Computed properties of MgRh4In3 (Cmmm)

MgRh4In3 was derived from MgRh4Al3 (P4/mmm) by rearranging the Mg and Al atoms into a pattern of space group Cmmm, then replacing Al by In.

How was it computed?
We optimised the atoms and lattice with plane-wave r2SCAN in VASP, keeping the symmetry. For comparison we relaxed it with PBEsol (VASP) and the machine-learned potential PET-OMAD-S.

Computing times, on virtual CPUs of a shared Intel Xeon server
Method | k-points | One run
r2SCAN (VASP) | 8×8×14 | not given
r2SCAN (GPAW) | 8×8×14 | 8.8 min on 8 CPUs
PBEsol (VASP) | 8×8×14 | not given
PET-OMAD-S | n/a | under 1 s on 1 CPU
One run is the wall time to compute the 8-atom cell from scratch, at fixed geometry with those k-points, plus any analysis of its bands, orbitals and charges, which differs between methods.

The density of states is a broadened average over interpolated bands, and can be 20% or more from the value at the Fermi level itself.

Where are the atoms?
The crystal is orthorhombic (Cmmm). Its primitive cell in JSON:
{"lattice_angstrom": [[-3.1762, -6.3452, 0.0], [-3.1762, 6.3452, 0.0], [0.0, 0.0, -3.1919]], "species": ["Mg", "In", "In", "In", "Rh", "Rh", "Rh", "Rh"], "fractional": [[0.0, 0.0, 0.0], [0.5, 0.5, 0.0], [0.247, 0.753, 0.0], [0.753, 0.247, 0.0], [0.3757, 0.1265, 0.5], [0.8735, 0.6243, 0.5], [0.6243, 0.8735, 0.5], [0.1265, 0.3757, 0.5]]}

What does the calculation predict?
Formation energy (eV/atom): r2SCAN gives −0.571, PBEsol gives −0.491, PET-OMAD-S gives −0.491
Volume per atom (Å³): r2SCAN gives 16.08, PBEsol gives 15.84, PET-OMAD-S gives 15.84
Bulk modulus (GPa): PET-OMAD-S gives 149
Density of states at E_F (states/eV per atom): r2SCAN gives 0.19, PBEsol gives 0.20

It has no band gap in r2SCAN, and the states at the Fermi level are mainly Rh d.

What is known of its stability?
At 0 K, PET-OMAD-S finds no imaginary vibration in a supercell of 32 atoms.